Relaxed structures: Ca2HfZrSbP3

Biaxial strain was applied to Ca2HfZrSbP3 in the (001) plane. Positive strain is tensile. Indices refer to the conventional cell of the ordered crystal (Pm). The atoms and the rest of the lattice relaxed, so that the only stress is the imposed one.

Ca2HfZrSbP3 (Pm), relaxed in HSE03+SOC:
{"group": "Pm", "cell": {"a": 6.814, "b": 3.905, "c": 7.191, "beta": 108.34}, "sites": [["Ca", "1a", 0.0082, 0, 0.9936], ["Ca", "1b", 0.4844, 0.5, 0.9793], ["Hf", "1b", 0.0176, 0.5, 0.5186], ["P", "1a", 0.2376, 0, 0.7235], ["P", "1b", 0.2617, 0.5, 0.2885], ["P", "1b", 0.7442, 0.5, 0.72], ["Sb", "1a", 0.7543, 0, 0.2655], ["Zr", "1a", 0.492, 0, 0.5108]]}

Ca2HfZrSbP3 (Pm), -1% biaxial strain in the (001) plane, relaxed in r2SCAN:
{"group": "Pm", "cell": {"a": 6.762, "b": 3.878, "c": 7.229, "beta": 108.14}, "sites": [["Ca", "1a", 0.0088, 0, 0.9938], ["Ca", "1b", 0.4843, 0.5, 0.9787], ["Hf", "1b", 0.017, 0.5, 0.5192], ["P", "1a", 0.237, 0, 0.7237], ["P", "1b", 0.2607, 0.5, 0.2876], ["P", "1b", 0.7454, 0.5, 0.7217], ["Sb", "1a", 0.7544, 0, 0.2647], ["Zr", "1a", 0.4923, 0, 0.5106]]}

Ca2HfZrSbP3 (Pm), -1% biaxial strain in the (001) plane, relaxed in PBEsol:
{"group": "Pm", "cell": {"a": 6.659, "b": 3.811, "c": 7.176, "beta": 107.9}, "sites": [["Ca", "1a", 0.0096, 0, 0.9936], ["Ca", "1b", 0.483, 0.5, 0.9772], ["Hf", "1b", 0.0177, 0.5, 0.5201], ["P", "1a", 0.2378, 0, 0.7254], ["P", "1b", 0.2606, 0.5, 0.2854], ["P", "1b", 0.7457, 0.5, 0.7232], ["Sb", "1a", 0.7534, 0, 0.2631], ["Zr", "1a", 0.492, 0, 0.5119]]}

Ca2HfZrSbP3 (Pm), -1% biaxial strain in the (001) plane, relaxed in HSE06:
{"group": "Pm", "cell": {"a": 6.746, "b": 3.868, "c": 7.231, "beta": 108.07}, "sites": [["Ca", "1a", 0.0087, 0, 0.994], ["Ca", "1b", 0.4845, 0.5, 0.9786], ["Hf", "1b", 0.0168, 0.5, 0.5189], ["P", "1a", 0.2377, 0, 0.7238], ["P", "1b", 0.2616, 0.5, 0.2882], ["P", "1b", 0.7444, 0.5, 0.7209], ["Sb", "1a", 0.7539, 0, 0.2649], ["Zr", "1a", 0.4923, 0, 0.5106]]}

Ca2HfZrSbP3 (Pm), -1% biaxial strain in the (001) plane, relaxed in HSE03+SOC:
{"group": "Pm", "cell": {"a": 6.746, "b": 3.866, "c": 7.235, "beta": 108.05}, "sites": [["Ca", "1a", 0.0087, 0, 0.9939], ["Ca", "1b", 0.4844, 0.5, 0.9782], ["Hf", "1b", 0.0172, 0.5, 0.5192], ["P", "1a", 0.2377, 0, 0.724], ["P", "1b", 0.2615, 0.5, 0.2881], ["P", "1b", 0.7445, 0.5, 0.7208], ["Sb", "1a", 0.754, 0, 0.265], ["Zr", "1a", 0.4921, 0, 0.5109]]}

Ca2HfZrSbP3 (Pm), -0.5% biaxial strain in the (001) plane, relaxed in r2SCAN:
{"group": "Pm", "cell": {"a": 6.796, "b": 3.897, "c": 7.207, "beta": 108.28}, "sites": [["Ca", "1a", 0.0085, 0, 0.9937], ["Ca", "1b", 0.4843, 0.5, 0.9793], ["Hf", "1b", 0.0173, 0.5, 0.519], ["P", "1a", 0.237, 0, 0.7235], ["P", "1b", 0.2608, 0.5, 0.2878], ["P", "1b", 0.7453, 0.5, 0.7214], ["Sb", "1a", 0.7546, 0, 0.2649], ["Zr", "1a", 0.4923, 0, 0.5106]]}

Ca2HfZrSbP3 (Pm), -0.5% biaxial strain in the (001) plane, relaxed in PBEsol:
{"group": "Pm", "cell": {"a": 6.693, "b": 3.83, "c": 7.149, "beta": 108.05}, "sites": [["Ca", "1a", 0.0094, 0, 0.9935], ["Ca", "1b", 0.483, 0.5, 0.9778], ["Hf", "1b", 0.018, 0.5, 0.5199], ["P", "1a", 0.2378, 0, 0.7253], ["P", "1b", 0.2607, 0.5, 0.2856], ["P", "1b", 0.7455, 0.5, 0.7228], ["Sb", "1a", 0.7537, 0, 0.2634], ["Zr", "1a", 0.4919, 0, 0.5118]]}

Ca2HfZrSbP3 (Pm), -0.5% biaxial strain in the (001) plane, relaxed in HSE06:
{"group": "Pm", "cell": {"a": 6.78, "b": 3.888, "c": 7.209, "beta": 108.21}, "sites": [["Ca", "1a", 0.0084, 0, 0.9939], ["Ca", "1b", 0.4846, 0.5, 0.9791], ["Hf", "1b", 0.017, 0.5, 0.5187], ["P", "1a", 0.2377, 0, 0.7236], ["P", "1b", 0.2617, 0.5, 0.2884], ["P", "1b", 0.7442, 0.5, 0.7205], ["Sb", "1a", 0.7541, 0, 0.2651], ["Zr", "1a", 0.4923, 0, 0.5106]]}

Ca2HfZrSbP3 (Pm), -0.5% biaxial strain in the (001) plane, relaxed in HSE03+SOC:
{"group": "Pm", "cell": {"a": 6.78, "b": 3.886, "c": 7.213, "beta": 108.19}, "sites": [["Ca", "1a", 0.0085, 0, 0.9937], ["Ca", "1b", 0.4844, 0.5, 0.9788], ["Hf", "1b", 0.0174, 0.5, 0.5189], ["P", "1a", 0.2376, 0, 0.7238], ["P", "1b", 0.2616, 0.5, 0.2883], ["P", "1b", 0.7444, 0.5, 0.7204], ["Sb", "1a", 0.7542, 0, 0.2653], ["Zr", "1a", 0.492, 0, 0.5108]]}

Ca2HfZrSbP3 (Pm), +0.5% biaxial strain in the (001) plane, relaxed in r2SCAN:
{"group": "Pm", "cell": {"a": 6.864, "b": 3.936, "c": 7.162, "beta": 108.57}, "sites": [["Ca", "1a", 0.008, 0, 0.9934], ["Ca", "1b", 0.4843, 0.5, 0.9803], ["Hf", "1b", 0.0178, 0.5, 0.5184], ["P", "1a", 0.2368, 0, 0.723], ["P", "1b", 0.261, 0.5, 0.2882], ["P", "1b", 0.745, 0.5, 0.7207], ["Sb", "1a", 0.7549, 0, 0.2653], ["Zr", "1a", 0.4922, 0, 0.5107]]}

Ca2HfZrSbP3 (Pm), +0.5% biaxial strain in the (001) plane, relaxed in PBEsol:
{"group": "Pm", "cell": {"a": 6.76, "b": 3.869, "c": 7.096, "beta": 108.35}, "sites": [["Ca", "1a", 0.0089, 0, 0.9933], ["Ca", "1b", 0.483, 0.5, 0.9789], ["Hf", "1b", 0.0186, 0.5, 0.5194], ["P", "1a", 0.2377, 0, 0.7249], ["P", "1b", 0.2608, 0.5, 0.2859], ["P", "1b", 0.7452, 0.5, 0.722], ["Sb", "1a", 0.754, 0, 0.2639], ["Zr", "1a", 0.4917, 0, 0.5118]]}

Ca2HfZrSbP3 (Pm), +0.5% biaxial strain in the (001) plane, relaxed in HSE06:
{"group": "Pm", "cell": {"a": 6.848, "b": 3.927, "c": 7.166, "beta": 108.5}, "sites": [["Ca", "1a", 0.0078, 0, 0.9936], ["Ca", "1b", 0.4846, 0.5, 0.9802], ["Hf", "1b", 0.0175, 0.5, 0.5181], ["P", "1a", 0.2375, 0, 0.7232], ["P", "1b", 0.2619, 0.5, 0.2889], ["P", "1b", 0.744, 0.5, 0.7197], ["Sb", "1a", 0.7544, 0, 0.2656], ["Zr", "1a", 0.4923, 0, 0.5107]]}

Ca2HfZrSbP3 (Pm), +0.5% biaxial strain in the (001) plane, relaxed in HSE03+SOC:
{"group": "Pm", "cell": {"a": 6.849, "b": 3.925, "c": 7.169, "beta": 108.49}, "sites": [["Ca", "1a", 0.0079, 0, 0.9934], ["Ca", "1b", 0.4844, 0.5, 0.9799], ["Hf", "1b", 0.0179, 0.5, 0.5184], ["P", "1a", 0.2375, 0, 0.7233], ["P", "1b", 0.2617, 0.5, 0.2887], ["P", "1b", 0.7441, 0.5, 0.7196], ["Sb", "1a", 0.7545, 0, 0.2658], ["Zr", "1a", 0.492, 0, 0.5109]]}

Ca2HfZrSbP3 (Pm), +1% biaxial strain in the (001) plane, relaxed in r2SCAN:
{"group": "Pm", "cell": {"a": 6.898, "b": 3.956, "c": 7.14, "beta": 108.72}, "sites": [["Ca", "1a", 0.0077, 0, 0.9932], ["Ca", "1b", 0.4843, 0.5, 0.9809], ["Hf", "1b", 0.0181, 0.5, 0.518], ["P", "1a", 0.2368, 0, 0.7228], ["P", "1b", 0.261, 0.5, 0.2884], ["P", "1b", 0.7449, 0.5, 0.7203], ["Sb", "1a", 0.755, 0, 0.2656], ["Zr", "1a", 0.4922, 0, 0.5108]]}

Ca2HfZrSbP3 (Pm), +1% biaxial strain in the (001) plane, relaxed in PBEsol:
{"group": "Pm", "cell": {"a": 6.794, "b": 3.888, "c": 7.07, "beta": 108.51}, "sites": [["Ca", "1a", 0.0087, 0, 0.9931], ["Ca", "1b", 0.483, 0.5, 0.9795], ["Hf", "1b", 0.019, 0.5, 0.5191], ["P", "1a", 0.2376, 0, 0.7247], ["P", "1b", 0.2609, 0.5, 0.2861], ["P", "1b", 0.745, 0.5, 0.7216], ["Sb", "1a", 0.7541, 0, 0.2641], ["Zr", "1a", 0.4916, 0, 0.5118]]}

Ca2HfZrSbP3 (Pm), +1% biaxial strain in the (001) plane, relaxed in HSE06:
{"group": "Pm", "cell": {"a": 6.882, "b": 3.946, "c": 7.145, "beta": 108.65}, "sites": [["Ca", "1a", 0.0075, 0, 0.9934], ["Ca", "1b", 0.4846, 0.5, 0.9808], ["Hf", "1b", 0.0177, 0.5, 0.5178], ["P", "1a", 0.2374, 0, 0.7229], ["P", "1b", 0.262, 0.5, 0.2892], ["P", "1b", 0.7439, 0.5, 0.7194], ["Sb", "1a", 0.7545, 0, 0.2658], ["Zr", "1a", 0.4923, 0, 0.5107]]}

Ca2HfZrSbP3 (Pm), +1% biaxial strain in the (001) plane, relaxed in HSE03+SOC:
{"group": "Pm", "cell": {"a": 6.883, "b": 3.944, "c": 7.147, "beta": 108.63}, "sites": [["Ca", "1a", 0.0076, 0, 0.9932], ["Ca", "1b", 0.4844, 0.5, 0.9805], ["Hf", "1b", 0.0182, 0.5, 0.518], ["P", "1a", 0.2374, 0, 0.7231], ["P", "1b", 0.2618, 0.5, 0.2889], ["P", "1b", 0.7439, 0.5, 0.7192], ["Sb", "1a", 0.7547, 0, 0.266], ["Zr", "1a", 0.492, 0, 0.511]]}

Ca2HfZrSbP3 (Pm), +1% biaxial strain in the (001) plane, other dimensions held, relaxed in r2SCAN:
{"group": "Pm", "cell": {"a": 6.898, "b": 3.956, "c": 7.191, "beta": 108.6}, "sites": [["Ca", "1a", 0.0075, 0, 0.9932], ["Ca", "1b", 0.4848, 0.5, 0.9803], ["Hf", "1b", 0.018, 0.5, 0.5184], ["P", "1a", 0.2366, 0, 0.7224], ["P", "1b", 0.2612, 0.5, 0.2894], ["P", "1b", 0.7448, 0.5, 0.7197], ["Sb", "1a", 0.7551, 0, 0.2661], ["Zr", "1a", 0.492, 0, 0.5105]]}

Ca2HfZrSbP3 (Pm), +1% biaxial strain in the (001) plane, other dimensions held, relaxed in PBEsol:
{"group": "Pm", "cell": {"a": 6.794, "b": 3.888, "c": 7.129, "beta": 108.37}, "sites": [["Ca", "1a", 0.0085, 0, 0.9931], ["Ca", "1b", 0.4835, 0.5, 0.9788], ["Hf", "1b", 0.0189, 0.5, 0.5195], ["P", "1a", 0.2374, 0, 0.7242], ["P", "1b", 0.2611, 0.5, 0.2871], ["P", "1b", 0.7449, 0.5, 0.7209], ["Sb", "1a", 0.7543, 0, 0.2648], ["Zr", "1a", 0.4915, 0, 0.5116]]}

Ca2HfZrSbP3 (Pm), +1% biaxial strain in the (001) plane, other dimensions held, relaxed in HSE06:
{"group": "Pm", "cell": {"a": 6.882, "b": 3.946, "c": 7.194, "beta": 108.52}, "sites": [["Ca", "1a", 0.0073, 0, 0.9934], ["Ca", "1b", 0.4851, 0.5, 0.9802], ["Hf", "1b", 0.0177, 0.5, 0.5181], ["P", "1a", 0.2372, 0, 0.7226], ["P", "1b", 0.2622, 0.5, 0.2901], ["P", "1b", 0.7437, 0.5, 0.7188], ["Sb", "1a", 0.7546, 0, 0.2664], ["Zr", "1a", 0.4921, 0, 0.5106]]}

Ca2HfZrSbP3 (Pm), +1% biaxial strain in the (001) plane, other dimensions held, relaxed in HSE03+SOC:
{"group": "Pm", "cell": {"a": 6.883, "b": 3.944, "c": 7.197, "beta": 108.51}, "sites": [["Ca", "1a", 0.0074, 0, 0.9932], ["Ca", "1b", 0.4849, 0.5, 0.9798], ["Hf", "1b", 0.0181, 0.5, 0.5183], ["P", "1a", 0.2372, 0, 0.7227], ["P", "1b", 0.262, 0.5, 0.2899], ["P", "1b", 0.7438, 0.5, 0.7186], ["Sb", "1a", 0.7548, 0, 0.2666], ["Zr", "1a", 0.4918, 0, 0.5108]]}
